Relaxed structures: MgTaNbO6

Films of MgTaNbO6 with (100) faces were cut to different thicknesses. Each has the bulk's composition, and bare surfaces. The in-plane lattice was held at the bulk's, and all atoms relaxed.

The (100) surface of MgTaNbO6 (P42nm), 4.8 Å film, relaxed in PBE (VASP):
18
Lattice="4.7725 0 0 0 9.2364 0 0 0 17.3201" pbc="T T F"
O 4.143 1.672 6.407
O 3.79 4.627 6.522
O 4.134 7.589 6.456
Mg 4.555 0.004 7.5
Nb 4.497 3.093 7.45
Ta 4.513 6.145 7.514
O 1.013 4.626 8.121
O 0.989 1.602 8.338
O 1 7.589 8.392
O 3.387 2.971 8.928
O 3.375 6.22 8.982
O 3.399 0.008 9.199
Ta 2.127 1.526 9.806
Mg 2.168 4.622 9.82
Nb 2.111 7.711 9.87
O 1.404 0.009 10.798
O 1.748 2.971 10.864
O 1.757 6.29 10.913

The (100) surface of MgTaNbO6 (P42nm), 7.2 Å film, relaxed in PBE (VASP):
27
Lattice="4.7725 0 0 0 9.2364 0 0 0 19.7063" pbc="T T F"
O 4.286 1.69 6.408
O 4.323 7.571 6.425
O 4.002 4.608 6.514
Mg 0.043 0.006 7.404
Nb 4.644 3.077 7.498
Ta 4.667 6.146 7.528
O 1.131 4.619 8.172
O 1.123 1.651 8.365
O 1.144 7.535 8.397
O 3.41 3.016 8.939
O 3.414 6.221 8.934
O 3.365 0.01 8.987
Ta 2.386 1.526 9.853
Mg 2.386 4.635 9.853
Nb 2.386 7.758 9.853
O 1.407 0.01 10.719
O 1.362 3.016 10.767
O 1.359 6.221 10.773
O 3.649 1.651 11.341
O 3.628 7.535 11.309
O 3.642 4.619 11.535
Nb 0.128 3.077 12.208
Ta 0.106 6.146 12.179
Mg 4.73 0.006 12.302
O 0.771 4.608 13.193
O 0.486 1.69 13.298
O 0.45 7.571 13.281

The (100) surface of MgTaNbO6 (P42nm), 9.5 Å film, relaxed in PBE (VASP):
36
Lattice="4.7725 0 0 0 9.2364 0 0 0 22.0925" pbc="T T F"
O 4.218 1.697 6.387
O 4.24 7.575 6.414
O 3.887 4.626 6.518
Mg 4.68 0.007 7.432
Nb 4.55 3.091 7.469
Ta 4.585 6.164 7.523
O 1.051 4.621 8.129
O 1.031 1.619 8.363
O 1.061 7.567 8.409
O 3.328 3.007 8.905
O 3.338 6.224 8.929
O 3.269 9.234 8.982
Ta 2.266 1.522 9.822
Mg 2.243 4.619 9.796
Nb 2.259 7.701 9.895
O 1.389 0.003 10.761
O 1.357 2.99 10.779
O 1.359 6.242 10.806
O 3.745 1.624 11.286
O 3.776 4.621 11.331
O 3.743 7.608 11.313
Nb 4.645 3.083 12.198
Mg 4.629 0.001 12.297
Ta 4.653 6.14 12.271
O 0.883 4.616 13.11
O 0.952 1.606 13.163
O 0.941 7.625 13.187
O 3.447 2.948 13.684
O 3.417 6.237 13.73
O 3.437 0.003 13.964
Ta 2.199 1.546 14.57
Nb 2.163 7.709 14.623
Mg 2.294 4.625 14.66
O 1.501 0.008 15.575
O 1.854 2.957 15.679
O 1.831 6.316 15.706
